Relaxed structures: In5N2PAs2

One point defect at a time was put into In5N2PAs2: N vacancy; In vacancy (next to 2 As and 2 P); In vacancy (next to 3 N). The perfect cell has 30 atoms. Its lattice was held, and the atoms relaxed.

In5N2PAs2 (Imm2), relaxed in r2SCAN+D3(BJ):
{"group": "Imm2", "cell": {"a": 3.934, "b": 20.097, "c": 5.478}, "sites": [["As", "4d", 0, 0.3853, 0.9962], ["In", "2b", 0, 0.5, 0.7866], ["In", "4d", 0, 0.1137, 0.7994], ["In", "4d", 0, 0.2834, 0.6941], ["N", "4d", 0, 0.2091, 0.9898], ["P", "2a", 0, 0, 0.005]]}

A neutral N vacancy in In5N2PAs2 (Imm2), 30-atom cell, relaxed in r2SCAN:
29
Lattice="-3.9516 0 -5.506 7.9031 0 -5.506 1.9758 -10.0875 2.753" pbc="T T T"
As 5.719 -2.258 -8.42
As 2.041 -2.317 -8.305
N 5.94 -5.845 -8.16
In 5.917 -7.818 -7.163
In 1.993 -0.025 -7.101
In 1.988 -4.325 -6.593
In 5.741 -4.224 -6.645
As 3.954 -7.789 -5.49
P 7.832 -0.111 -5.501
N 0.127 -4.186 -5.376
N 3.868 -4.181 -5.425
In 7.767 -2.705 -4.759
In 7.876 -10.085 -4.353
In 3.933 -2.271 -4.354
In -0.019 -2.263 -4.32
In 3.989 -5.723 -3.858
In 0.045 -5.689 -3.755
In 7.922 -5.739 -3.776
P 2.018 -10.077 -2.755
P 5.916 -10.075 -2.776
N 2.046 -5.859 -2.661
N 5.931 -5.875 -2.682
As 1.965 -2.262 -2.667
In 2.031 -7.782 -1.603
In 5.913 -7.796 -1.62
In 2.265 -4.346 -1.088
As 0.001 -7.734 -0.004
As 3.974 -7.76 0.099
In 3.926 -10.059 1.298

A neutral N vacancy in In5N2PAs2 (Imm2), 30-atom cell, relaxed in PBEsol:
29
Lattice="-3.9243 0 -5.5023 7.8486 0 -5.5023 1.9622 -10.0439 2.7512" pbc="T T T"
As 5.64 -2.249 -8.426
As 2.085 -2.32 -8.327
N 5.898 -5.819 -8.157
In 5.874 -7.79 -7.175
In 1.99 -0.035 -7.116
In 1.964 -4.297 -6.583
In 5.688 -4.21 -6.644
As 3.932 -7.748 -5.477
As 7.845 -7.695 -5.504
P 7.776 -0.132 -5.486
N 0.123 -4.158 -5.362
N 3.837 -4.164 -5.415
In 7.734 -2.752 -4.849
In 7.825 -10.042 -4.357
In 3.927 -2.258 -4.35
In -0.022 -2.247 -4.297
In 3.952 -5.685 -3.837
In 7.857 -5.705 -3.768
In 0.045 -5.65 -3.74
P 2.019 -10.037 -2.754
P 5.877 -10.029 -2.77
N 5.88 -5.845 -2.671
As 1.97 -2.251 -2.658
N 2.025 -5.822 -2.645
In 5.871 -7.761 -1.618
In 2.017 -7.748 -1.609
In 2.22 -4.324 -1.052
As 3.943 -7.716 0.111
In 3.9 -10.011 1.301

A neutral N vacancy in In5N2PAs2 (Imm2), 30-atom cell, relaxed in r2SCAN+D3(BJ):
29
Lattice="-3.9338 0 -5.4775 7.8677 0 -5.4775 1.9669 -10.0487 2.7388" pbc="T T T"
As 5.682 -2.255 -8.386
As 2.038 -2.312 -8.269
N 5.914 -5.819 -8.119
In 5.888 -7.793 -7.137
In 1.988 -0.025 -7.075
In 5.867 0 -7.082
In 1.976 -4.307 -6.557
In 5.716 -4.205 -6.605
As 3.941 -7.75 -5.458
P 7.794 -0.115 -5.48
N 3.847 -4.163 -5.396
N 0.128 -4.17 -5.342
In 7.727 -2.704 -4.763
In -0.015 -2.253 -4.291
In 3.911 -2.258 -4.33
In 3.97 -5.693 -3.828
In 7.895 -5.708 -3.771
In 0.051 -5.663 -3.723
P 5.888 -10.034 -2.758
P 2.014 -10.043 -2.742
N 5.913 -5.846 -2.676
N 2.038 -5.834 -2.637
As 1.959 -2.269 -2.637
In 2.027 -7.759 -1.597
In 5.891 -7.761 -1.615
In 2.229 -4.341 -1.042
As -0.001 -7.702 -0.009
As 3.959 -7.724 0.104
In 3.912 -10.023 1.284

A neutral In vacancy (next to 2 As and 2 P) in In5N2PAs2 (Imm2), 30-atom cell, relaxed in r2SCAN:
29
Lattice="-3.9516 0 -5.506 7.9031 0 -5.506 1.9758 -10.0875 2.753" pbc="T T T"
In 4.045 -2.243 -9.875
As 1.955 -2.296 -8.266
N 5.971 -5.888 -8.174
As 5.908 -1.879 -7.91
In 6.021 -7.845 -7.122
In 2.018 0 -7.035
In 5.938 -4.274 -6.657
In 1.952 -4.373 -6.591
P 4.275 0 -5.875
P 7.645 0 -5.702
As 3.93 -7.792 -5.513
N 3.928 -4.214 -5.468
P -0.014 0 -5.502
N -0.032 -4.188 -5.404
N 7.947 -4.199 -5.421
As 7.884 -8.208 -5.157
In 3.985 -2.221 -4.561
In -0.122 -2.282 -4.293
In 7.914 -5.813 -3.904
In 0.007 -5.738 -3.825
In 3.928 -5.715 -3.838
As 2.019 -2.276 -2.78
N 1.944 -5.899 -2.651
N 5.904 -5.873 -2.715
In 5.961 -7.866 -1.808
In 1.854 -7.805 -1.54
In 1.9 0 -1.513
In 1.982 -4.349 -1.072
As 3.995 -7.812 -0.027

A neutral In vacancy (next to 2 As and 2 P) in In5N2PAs2 (Imm2), 30-atom cell, relaxed in PBEsol:
29
Lattice="-3.9243 0 -5.5023 7.8486 0 -5.5023 1.9622 -10.0439 2.7512" pbc="T T T"
In 4.032 -2.218 -9.89
As 1.953 -2.278 -8.255
N 5.932 -5.856 -8.164
As 5.863 -1.773 -7.842
In 5.994 -7.826 -7.139
In 2.025 0 -7
In 5.901 -4.236 -6.652
In 1.94 -4.356 -6.58
P 4.34 0 -5.928
P 7.49 0 -5.777
As 3.915 -7.765 -5.503
N 3.905 -4.197 -5.463
P -0.027 0 -5.499
N -0.034 -4.167 -5.397
N 7.894 -4.188 -5.412
As 7.825 -8.271 -5.091
In 3.964 -2.197 -4.577
In -0.147 -2.27 -4.286
In 7.863 -5.808 -3.901
In 0.007 -5.71 -3.819
In 3.902 -5.688 -3.829
As 2.006 -2.268 -2.782
N 5.868 -5.847 -2.711
N 1.928 -5.877 -2.645
In 5.926 -7.847 -1.826
In 1.815 -7.774 -1.535
In 1.861 0 -1.508
In 1.969 -4.334 -1.068
As 3.968 -7.776 -0.031

A neutral In vacancy (next to 2 As and 2 P) in In5N2PAs2 (Imm2), 30-atom cell, relaxed in r2SCAN+D3(BJ):
29
Lattice="-3.9338 0 -5.4775 7.8677 0 -5.4775 1.9669 -10.0487 2.7388" pbc="T T T"
In 4.035 -2.229 -9.821
As 1.945 -2.29 -8.225
N 5.945 -5.863 -8.13
As 5.883 -1.849 -7.847
In 6.002 -7.82 -7.083
In 2.011 0 -7.005
In 1.94 -4.356 -6.554
In 5.912 -4.252 -6.617
P 4.278 0 -5.869
P 7.598 0 -5.68
As 3.912 -7.759 -5.487
P -0.014 0 -5.475
N -0.034 -4.17 -5.376
N 3.909 -4.199 -5.443
N 7.912 -4.186 -5.391
As 7.85 -8.2 -5.108
In 3.968 -2.206 -4.548
In -0.128 -2.268 -4.269
In 7.879 -5.796 -3.878
In 0.006 -5.715 -3.802
In 3.907 -5.692 -3.815
As 2.012 -2.27 -2.769
N 5.876 -5.85 -2.704
N 1.932 -5.879 -2.637
In 5.935 -7.843 -1.809
In 1.839 -7.781 -1.53
In 1.887 0 -1.509
In 1.973 -4.333 -1.064
As 3.979 -7.779 -0.03

A neutral In vacancy (next to 3 N) in In5N2PAs2 (Imm2), 30-atom cell, relaxed in r2SCAN (doubtful: the result may have an error that comes from the set-up or the analysis):
29
Lattice="-3.9516 0 -5.506 7.9031 0 -5.506 1.9758 -10.0875 2.753" pbc="T T T"
In 3.914 -2.272 -10.016
N 5.892 -5.833 -8.266
As 1.95 -2.25 -8.206
In 5.935 -7.763 -7.282
In 5.894 -0.004 -7.14
In 2.037 -4.362 -6.563
In 5.82 -4.344 -6.607
As 4.009 -7.758 -5.516
As 7.872 -7.765 -5.527
N 3.943 -4.17 -5.438
N 7.456 -4.155 -5.283
N 0.403 -4.117 -5.24
In 3.856 -2.284 -4.353
In 3.953 -10.032 -4.288
In 0.179 -2.258 -4.321
In 0.03 -5.672 -3.85
In 7.847 -5.678 -3.873
In 3.95 -5.674 -3.818
N 1.998 -6.094 -2.997
P 5.945 -10.077 -2.756
As -1.988 -2.302 -2.815
P 1.982 -10.075 -2.723
N 5.901 -5.878 -2.667
As 2.084 -2.647 -2.433
In 1.992 -7.696 -1.675
In 5.909 -7.776 -1.625
In 2.025 -0.161 -1.623
As 3.93 -7.859 0.068
P 1.972 -10.071 2.64

A neutral In vacancy (next to 3 N) in In5N2PAs2 (Imm2), 30-atom cell, relaxed in PBEsol (doubtful: the result may have an error that comes from the set-up or the analysis):
29
Lattice="-3.9243 0 -5.5023 7.8486 0 -5.5023 1.9622 -10.0439 2.7512" pbc="T T T"
In 3.886 -2.258 -10.021
N 5.846 -5.8 -8.268
As 1.94 -2.239 -8.203
In 5.893 -7.731 -7.302
In 5.848 -0.011 -7.146
In 2.015 -4.338 -6.556
In 5.779 -4.325 -6.603
As 3.989 -7.715 -5.507
As 7.806 -7.727 -5.518
N 3.913 -4.148 -5.437
N 0.364 -4.089 -5.263
N 7.425 -4.138 -5.301
In 3.819 -2.267 -4.351
In 3.918 -9.985 -4.28
In 0.221 -2.246 -4.293
In 0.018 -5.636 -3.859
In 7.786 -5.641 -3.866
In 3.919 -5.634 -3.812
N 1.974 -6.035 -2.982
P 5.905 -10.029 -2.75
As -1.97 -2.3 -2.822
P 1.968 -10.025 -2.697
N 5.855 -5.844 -2.665
As 2.101 -2.715 -2.391
In 1.978 -7.648 -1.677
In 5.862 -7.738 -1.625
In 2.033 -0.208 -1.626
As 3.9 -7.848 0.089
P 1.964 -10.028 2.619

A neutral In vacancy (next to 3 N) in In5N2PAs2 (Imm2), 30-atom cell, relaxed in r2SCAN+D3(BJ) (doubtful: the result may have an error that comes from the set-up or the analysis):
29
Lattice="-3.9338 0 -5.4775 7.8677 0 -5.4775 1.9669 -10.0487 2.7388" pbc="T T T"
In 3.904 -2.266 -9.983
N 5.86 -5.81 -8.23
As 1.954 -2.24 -8.169
In 5.907 -7.737 -7.256
In 5.861 -0.01 -7.11
In 5.791 -4.328 -6.576
In 2.024 -4.341 -6.53
As 3.994 -7.723 -5.483
As 7.828 -7.736 -5.496
N 3.923 -4.151 -5.41
N 7.443 -4.145 -5.281
N 0.375 -4.095 -5.235
In 3.935 -9.992 -4.266
In 3.835 -2.275 -4.319
In 0.195 -2.248 -4.284
In 7.813 -5.653 -3.857
In 0.017 -5.641 -3.834
In 3.93 -5.644 -3.792
N 1.98 -6.046 -2.971
As -1.98 -2.298 -2.806
P 1.978 -10.031 -2.693
P 5.918 -10.04 -2.732
N 5.875 -5.852 -2.657
As 2.084 -2.676 -2.388
In 1.982 -7.653 -1.661
In 5.882 -7.745 -1.618
In 2.028 -0.179 -1.614
As 3.914 -7.836 0.079
P 1.963 -10.033 2.618
